Relaxed structures: Co6HfZr2Si6

The amount of Bi in Co6HfZr2Si6 was varied, by putting it in place of one Si atom (site 1 of 3) in cells of 60, 30 and 15 atoms. In each cell the atoms and the lattice relaxed.

Co6HfZr2Si6 (I4/mmm), relaxed in PBEsol:
{"group": "I4/mmm", "cell": {"a": 3.701, "c": 28.674}, "sites": [["Co", "4d", 0, 0.5, 0.25], ["Co", "8g", 0, 0.5, 0.0827], ["Hf", "2a", 0, 0, 0], ["Si", "4e", 0, 0, 0.1257], ["Si", "4e", 0, 0, 0.2073], ["Si", "4e", 0, 0, 0.4596], ["Zr", "4e", 0, 0, 0.3336]]}

Co6HfZr2Si6 (I4/mmm), relaxed in r2SCAN+rVV10:
{"group": "I4/mmm", "cell": {"a": 3.707, "c": 28.667}, "sites": [["Co", "4d", 0, 0.5, 0.25], ["Co", "8g", 0, 0.5, 0.0826], ["Hf", "2a", 0, 0, 0], ["Si", "4e", 0, 0, 0.1255], ["Si", "4e", 0, 0, 0.2074], ["Si", "4e", 0, 0, 0.4595], ["Zr", "4e", 0, 0, 0.3336]]}

Co6HfZr2Si6 (I4/mmm), relaxed in HSE06:
{"group": "I4/mmm", "cell": {"a": 3.705, "c": 28.553}, "sites": [["Co", "4d", 0, 0.5, 0.25], ["Co", "8g", 0, 0.5, 0.0827], ["Hf", "2a", 0, 0, 0], ["Si", "4e", 0, 0, 0.1252], ["Si", "4e", 0, 0, 0.2079], ["Si", "4e", 0, 0, 0.4589], ["Zr", "4e", 0, 0, 0.3335]]}

Bi substituting for Si (site 1 of 3) in Co6HfZr2Si6 (I4/mmm), 4.17% Bi, relaxed in r2SCAN:
60
Lattice="-0.0003 -7.4645 0.0008 7.4645 0.0003 -0.0008 -1.8678 -1.8678 14.4933" pbc="T T T"
Hf 0.088 -7.377 0.083
Hf 3.644 -7.377 0.086
Hf 0.087 -3.82 0.086
Hf 3.645 -3.82 0.091
Si 1.865 -5.599 1.211
Si 5.598 -5.599 1.171
Si 1.866 -1.866 1.171
Si 5.598 -1.866 1.452
Co 1.866 -7.467 2.42
Co 5.597 -7.419 2.449
Co -0.003 -5.598 2.42
Co 3.734 -5.599 2.42
Co 5.597 -3.777 2.45
Co 1.866 -3.73 2.42
Co 0.045 -1.867 2.449
Co 3.687 -1.867 2.45
Si 0.007 -7.458 3.667
Si 3.724 -7.457 3.67
Si 0.007 -3.74 3.67
Si 3.724 -3.741 3.671
Zr 1.867 -5.597 4.827
Zr 5.595 -5.597 4.84
Zr 1.867 -1.869 4.84
Zr 5.595 -1.869 4.843
Si 0 -7.465 6.013
Si 3.731 -7.464 6.018
Si 0 -3.733 6.018
Si 3.731 -3.733 6.022
Co 1.864 -7.465 7.229
Co 5.599 -7.465 7.228
Co -0.001 -5.6 7.229
Co 3.731 -5.599 7.241
Co 1.865 -3.734 7.241
Co 5.598 -3.733 7.239
Co -0.001 -1.865 7.228
Co 3.731 -1.866 7.239
Si 1.859 -5.605 8.45
Si 5.603 -5.604 8.449
Si 1.86 -1.861 8.449
Si 5.603 -1.861 8.448
Zr -0.002 -7.467 9.629
Zr 3.733 -7.466 9.627
Zr -0.002 -3.732 9.627
Zr 3.733 -3.732 9.613
Si 1.833 -5.631 10.808
Si 5.629 -5.631 10.807
Si 1.833 -1.835 10.807
Si 5.63 -1.835 10.807
Co 3.731 -5.697 11.943
Co 1.768 -3.733 11.943
Co 5.692 -3.733 11.943
Co 3.732 -1.772 11.943
Co 1.855 -7.466 12.092
Co 5.606 -7.465 12.091
Co -0.002 -5.609 12.092
Co -0.001 -1.858 12.091
Si -0.001 -7.465 13.325
Si 3.73 -7.466 13.31
Si -0.001 -3.734 13.31
Bi 3.729 -3.735 13.408

Bi substituting for Si (site 1 of 3) in Co6HfZr2Si6 (I4/mmm), 4.17% Bi, relaxed in PBEsol:
60
Lattice="-0.0002 -7.4374 0.0001 7.4374 0.0002 -0.0001 -1.8596 -1.8596 14.4572" pbc="T T T"
Hf 0.081 -7.356 0.081
Hf 3.638 -7.357 0.084
Hf 0.081 -3.8 0.084
Hf 3.638 -3.799 0.089
Si 1.859 -5.578 1.206
Si 5.578 -5.578 1.164
Si 1.859 -1.859 1.164
Si 5.579 -1.859 1.449
Co 1.86 -7.44 2.414
Co 5.577 -7.388 2.446
Co -0.003 -5.578 2.414
Co 3.721 -5.578 2.414
Co 5.577 -3.767 2.447
Co 1.859 -3.716 2.414
Co 0.049 -1.86 2.446
Co 3.671 -1.86 2.447
Si 0.008 -7.43 3.661
Si 3.71 -7.43 3.663
Si 0.008 -3.727 3.663
Si 3.71 -3.727 3.665
Zr 1.861 -5.577 4.812
Zr 5.576 -5.577 4.828
Zr 1.86 -1.861 4.828
Zr 5.576 -1.861 4.829
Si 0 -7.437 5.994
Si 3.718 -7.437 5.999
Si 0 -3.719 5.999
Si 3.718 -3.719 6.002
Co 1.858 -7.437 7.211
Co 5.579 -7.437 7.21
Co 0 -5.579 7.211
Co 3.718 -5.578 7.222
Co 1.859 -3.719 7.222
Co 5.579 -3.718 7.221
Co 0 -1.858 7.21
Co 3.719 -1.859 7.221
Si 1.854 -5.583 8.432
Si 5.582 -5.582 8.432
Si 1.855 -1.855 8.432
Si 5.583 -1.855 8.432
Zr -0.001 -7.438 9.604
Zr 3.72 -7.438 9.601
Zr -0.001 -3.717 9.601
Zr 3.72 -3.717 9.592
Si 1.826 -5.611 10.776
Si 5.611 -5.611 10.776
Si 1.827 -1.826 10.776
Si 5.611 -1.826 10.776
Co 3.719 -5.675 11.912
Co 1.762 -3.719 11.912
Co 5.674 -3.718 11.913
Co 3.719 -1.764 11.913
Co 1.849 -7.438 12.062
Co 5.588 -7.437 12.062
Co -0.001 -5.588 12.062
Co 0 -1.85 12.062
Si 0 -7.437 13.297
Si 3.718 -7.437 13.282
Si 0 -3.719 13.282
Bi 3.717 -3.72 13.376

Bi substituting for Si (site 1 of 3) in Co6HfZr2Si6 (I4/mmm), 4.17% Bi, relaxed in r2SCAN+rVV10:
60
Lattice="-0.0003 -7.4473 0.0007 7.4473 0.0003 -0.0007 -1.8632 -1.8632 14.4637" pbc="T T T"
Hf 0.085 -7.362 0.081
Hf 3.638 -7.362 0.084
Hf 0.085 -3.809 0.084
Hf 3.639 -3.808 0.088
Si 1.861 -5.586 1.207
Si 5.586 -5.586 1.167
Si 1.861 -1.861 1.167
Si 5.586 -1.861 1.447
Co 1.862 -7.45 2.414
Co 5.584 -7.402 2.444
Co -0.003 -5.585 2.414
Co 3.726 -5.585 2.414
Co 5.584 -3.768 2.444
Co 1.862 -3.721 2.414
Co 0.045 -1.863 2.444
Co 3.679 -1.863 2.444
Si 0.007 -7.44 3.659
Si 3.715 -7.44 3.662
Si 0.007 -3.732 3.662
Si 3.715 -3.732 3.664
Zr 1.863 -5.584 4.817
Zr 5.583 -5.584 4.83
Zr 1.863 -1.864 4.83
Zr 5.583 -1.864 4.832
Si 0 -7.447 6
Si 3.722 -7.447 6.005
Si 0 -3.725 6.005
Si 3.722 -3.725 6.008
Co 1.86 -7.448 7.214
Co 5.586 -7.448 7.213
Co -0.001 -5.587 7.214
Co 3.722 -5.586 7.226
Co 1.861 -3.725 7.226
Co 5.586 -3.724 7.224
Co -0.001 -1.861 7.213
Co 3.723 -1.861 7.224
Si 1.855 -5.592 8.434
Si 5.59 -5.591 8.433
Si 1.856 -1.857 8.433
Si 5.59 -1.857 8.433
Zr -0.002 -7.449 9.609
Zr 3.724 -7.449 9.608
Zr -0.002 -3.723 9.608
Zr 3.724 -3.723 9.595
Si 1.829 -5.618 10.786
Si 5.616 -5.618 10.785
Si 1.829 -1.831 10.785
Si 5.617 -1.83 10.785
Co 3.723 -5.682 11.92
Co 1.765 -3.724 11.92
Co 5.678 -3.724 11.921
Co 3.723 -1.769 11.921
Co 1.851 -7.448 12.068
Co 5.594 -7.448 12.067
Co -0.001 -5.596 12.068
Co -0.001 -1.853 12.067
Si -0.001 -7.448 13.3
Si 3.722 -7.448 13.285
Si -0.001 -3.725 13.285
Bi 3.721 -3.726 13.382

Bi substituting for Si (site 1 of 3) in Co6HfZr2Si6 (I4/mmm), 4.17% Bi, relaxed in HSE06:
60
Lattice="-0.0004 -7.4414 0.0016 7.4414 0.0004 -0.0016 -1.8636 -1.8636 14.4113" pbc="T T T"
Hf 0.083 -7.358 0.08
Hf 3.637 -7.358 0.082
Hf 0.083 -3.804 0.082
Hf 3.637 -3.804 0.083
Si 1.859 -5.582 1.219
Si 5.581 -5.581 1.182
Si 1.86 -1.86 1.182
Si 5.581 -1.86 1.449
Co 1.86 -7.444 2.411
Co 5.579 -7.402 2.439
Co -0.003 -5.581 2.411
Co 3.723 -5.581 2.411
Co 5.579 -3.76 2.439
Co 1.86 -3.718 2.411
Co 0.04 -1.862 2.439
Co 3.681 -1.862 2.439
Si 0.006 -7.435 3.637
Si 3.712 -7.435 3.64
Si 0.006 -3.729 3.64
Si 3.712 -3.729 3.642
Zr 1.861 -5.58 4.805
Zr 5.577 -5.581 4.816
Zr 1.86 -1.864 4.816
Zr 5.576 -1.865 4.822
Si -0.001 -7.442 5.992
Si 3.718 -7.442 5.998
Si -0.001 -3.723 5.998
Si 3.718 -3.723 6.001
Co 1.858 -7.442 7.186
Co 5.581 -7.444 7.185
Co -0.001 -5.583 7.186
Co 3.718 -5.581 7.203
Co 1.86 -3.723 7.203
Co 5.58 -3.722 7.202
Co -0.003 -1.86 7.185
Co 3.72 -1.861 7.202
Si 1.85 -5.591 8.388
Si 5.587 -5.591 8.385
Si 1.85 -1.854 8.385
Si 5.587 -1.854 8.387
Zr -0.003 -7.444 9.571
Zr 3.72 -7.444 9.572
Zr -0.003 -3.721 9.572
Zr 3.72 -3.721 9.56
Si 1.822 -5.619 10.758
Si 5.615 -5.619 10.755
Si 1.822 -1.827 10.755
Si 5.614 -1.827 10.756
Co 3.719 -5.67 11.87
Co 1.771 -3.722 11.87
Co 5.663 -3.723 11.87
Co 3.719 -1.778 11.87
Co 1.849 -7.444 12.021
Co 5.586 -7.443 12.019
Co -0.003 -5.592 12.021
Co -0.002 -1.855 12.019
Si -0.003 -7.444 13.237
Si 3.718 -7.444 13.216
Si -0.003 -3.723 13.216
Bi 3.717 -3.724 13.327

Bi substituting for Si (site 1 of 3) in Co6HfZr2Si6 (I4/mmm), 8.33% Bi, relaxed in r2SCAN:
30
Lattice="3.741 3.741 0 3.7411 -3.7411 0 -1.8705 -1.8705 -14.698" pbc="T T T"
Hf 1.871 -1.871 -14.427
Hf 1.871 1.871 -14.426
Si 3.741 0 -13.497
Si 0 0 -13.231
Co 1.834 -3.741 -12.179
Co 0 -1.907 -12.179
Co 3.741 -1.834 -12.179
Co 1.907 0 -12.179
Si 1.871 -1.871 -10.935
Si 1.871 1.871 -10.937
Zr 0 0 -9.782
Zr 3.741 0 -9.774
Si 1.871 -1.871 -8.591
Si 1.871 1.871 -8.593
Co 1.871 -3.742 -7.379
Co -0.001 -1.87 -7.379
Co 3.742 -1.871 -7.379
Co 1.87 0.001 -7.379
Si 0 0 -6.167
Si 3.741 0 -6.168
Zr 1.871 -1.871 -4.992
Zr 1.871 1.871 -4.993
Si 0 0 -3.806
Si 3.741 0 -3.807
Co 3.649 -1.87 -2.621
Co 1.871 -0.092 -2.621
Co 5.611 0.092 -2.621
Co 3.833 1.87 -2.621
Si 1.871 -1.871 -1.199
Bi 1.871 1.871 -1.129

Bi substituting for Si (site 1 of 3) in Co6HfZr2Si6 (I4/mmm), 8.33% Bi, relaxed in PBEsol:
30
Lattice="3.7281 3.7281 0 3.7281 -3.7281 0 -1.8641 -1.8641 -14.6471" pbc="T T T"
Hf 1.864 -1.864 -14.388
Hf 1.864 1.864 -14.388
Si 3.728 0 -13.453
Si 0 0 -13.184
Co 1.824 -3.728 -12.137
Co 0 -1.904 -12.137
Co 3.728 -1.824 -12.137
Co 1.904 0 -12.137
Si 1.864 -1.864 -10.897
Si 1.864 1.864 -10.898
Zr 0 0 -9.754
Zr 3.728 0 -9.742
Si 1.864 -1.864 -8.566
Si 1.864 1.864 -8.568
Co 1.865 -3.729 -7.354
Co -0.001 -1.864 -7.354
Co 3.729 -1.865 -7.354
Co 1.864 0.001 -7.354
Si 0 0 -6.142
Si 3.728 0 -6.142
Zr 1.864 -1.864 -4.977
Zr 1.864 1.864 -4.971
Si 0 0 -3.797
Si 3.728 0 -3.797
Co 3.636 -1.864 -2.606
Co 1.864 -0.092 -2.606
Co 5.592 0.092 -2.606
Co 3.82 1.864 -2.606
Si 1.864 -1.864 -1.185
Bi 1.864 1.864 -1.12

Bi substituting for Si (site 1 of 3) in Co6HfZr2Si6 (I4/mmm), 8.33% Bi, relaxed in r2SCAN+rVV10:
30
Lattice="3.7323 3.7323 0 3.7324 -3.7324 0 -1.8661 -1.8661 -14.6632" pbc="T T T"
Hf 1.866 -1.866 -14.401
Hf 1.866 1.866 -14.4
Si 3.732 0 -13.466
Si 0 0 -13.202
Co 1.829 -3.732 -12.151
Co 0 -1.903 -12.151
Co 3.732 -1.829 -12.151
Co 1.903 0 -12.151
Si 1.866 -1.866 -10.91
Si 1.866 1.866 -10.912
Zr 0 0 -9.759
Zr 3.732 0 -9.75
Si 1.866 -1.866 -8.572
Si 1.866 1.866 -8.574
Co 1.867 -3.733 -7.361
Co -0.001 -1.866 -7.361
Co 3.733 -1.867 -7.361
Co 1.866 0.001 -7.361
Si 0 0 -6.151
Si 3.732 0 -6.151
Zr 1.866 -1.866 -4.979
Zr 1.866 1.866 -4.979
Si 0 0 -3.796
Si 3.732 0 -3.797
Co 3.642 -1.866 -2.611
Co 1.866 -0.09 -2.611
Co 5.598 0.09 -2.611
Co 3.823 1.866 -2.611
Si 1.866 -1.866 -1.193
Bi 1.866 1.866 -1.124

Bi substituting for Si (site 1 of 3) in Co6HfZr2Si6 (I4/mmm), 8.33% Bi, relaxed in HSE06:
30
Lattice="3.7287 3.7287 0 3.7291 -3.7291 0 -1.8643 -1.8643 -14.6025" pbc="T T T"
Hf 1.865 -1.865 -14.371
Hf 1.864 1.864 -14.367
Si 3.729 0 -13.393
Si 0 0 -13.139
Co 1.832 -3.729 -12.097
Co 0.001 -1.897 -12.097
Co 3.729 -1.832 -12.097
Co 1.897 -0.001 -12.097
Si 1.865 -1.865 -10.872
Si 1.864 1.864 -10.875
Zr 0 0 -9.702
Zr 3.729 0 -9.701
Si 1.865 -1.865 -8.519
Si 1.864 1.864 -8.523
Co 1.866 -3.731 -7.328
Co -0.001 -1.863 -7.328
Co 3.731 -1.866 -7.328
Co 1.863 0.001 -7.328
Si 0 0 -6.137
Si 3.729 0 -6.139
Zr 1.864 1.864 -4.956
Zr 1.865 -1.865 -4.949
Si 0 0 -3.768
Si 3.729 0 -3.771
Co 3.647 -1.864 -2.604
Co 1.865 -0.082 -2.604
Co 5.593 0.082 -2.604
Co 3.811 1.864 -2.604
Si 1.865 -1.865 -1.216
Bi 1.864 1.864 -1.123

Bi substituting for Si (site 1 of 3) in Co6HfZr2Si6 (I4/mmm), 16.7% Bi, relaxed in r2SCAN:
15
Lattice="0 -3.7443 0 -3.7443 0 0 1.8721 -1.8721 -15.2556" pbc="T T T"
Hf -1.872 -1.872 -14.629
Si 0 -3.744 -13.698
Co -1.872 -3.744 -12.501
Co 0 -1.872 -12.501
Si -1.872 -1.872 -11.247
Zr 0 -3.744 -10.099
Si -1.872 -1.872 -8.909
Co -1.872 -3.744 -7.699
Co 0 -1.872 -7.699
Si 0 -3.744 -6.493
Zr -1.872 -1.872 -5.289
Si 0 -3.744 -4.132
Co -1.872 -3.744 -2.983
Co 0 -1.872 -2.983
Bi -1.872 -1.872 -1.183

Bi substituting for Si (site 1 of 3) in Co6HfZr2Si6 (I4/mmm), 16.7% Bi, relaxed in PBEsol:
15
Lattice="0 -3.7294 0 -3.7294 0 0 1.8647 -1.8647 -15.1959" pbc="T T T"
Hf -1.865 -1.865 -14.587
Si 0 -3.729 -13.65
Co -1.865 -3.729 -12.454
Co 0 -1.865 -12.454
Si -1.865 -1.865 -11.204
Zr 0 -3.729 -10.067
Si -1.865 -1.865 -8.878
Co -1.865 -3.729 -7.668
Co 0 -1.865 -7.668
Si 0 -3.729 -6.462
Zr -1.865 -1.865 -5.267
Si 0 -3.729 -4.116
Co -1.865 -3.729 -2.96
Co 0 -1.865 -2.96
Bi -1.865 -1.865 -1.174

Bi substituting for Si (site 1 of 3) in Co6HfZr2Si6 (I4/mmm), 16.7% Bi, relaxed in r2SCAN+rVV10:
15
Lattice="0 -3.735 0 -3.735 0 0 1.8675 -1.8675 -15.2055" pbc="T T T"
Hf -1.868 -1.867 -14.6
Si 0 -3.735 -13.659
Co -1.868 -3.735 -12.465
Co 0 -1.867 -12.465
Si -1.867 -1.867 -11.214
Zr 0 -3.735 -10.066
Si -1.867 -1.867 -8.881
Co -1.867 -3.735 -7.672
Co 0 -1.867 -7.672
Si 0 -3.735 -6.467
Zr -1.867 -1.867 -5.269
Si 0 -3.735 -4.113
Co -1.867 -3.735 -2.962
Co 0 -1.867 -2.962
Bi -1.867 -1.867 -1.176

Bi substituting for Si (site 1 of 3) in Co6HfZr2Si6 (I4/mmm), 16.7% Bi, relaxed in HSE06:
15
Lattice="0 -3.7325 0 -3.7325 0 0 1.8662 -1.8662 -15.1228" pbc="T T T"
Hf -1.866 -1.866 -14.563
Si 0 -3.732 -13.581
Co -1.866 -3.732 -12.402
Co 0 -1.866 -12.402
Si -1.866 -1.866 -11.16
Zr 0 -3.732 -9.991
Si -1.866 -1.866 -8.818
Co -1.866 -3.732 -7.627
Co 0 -1.866 -7.627
Si 0 -3.732 -6.439
Zr -1.866 -1.866 -5.231
Si 0 -3.732 -4.075
Co -1.866 -3.732 -2.942
Co 0 -1.866 -2.942
Bi -1.866 -1.866 -1.183
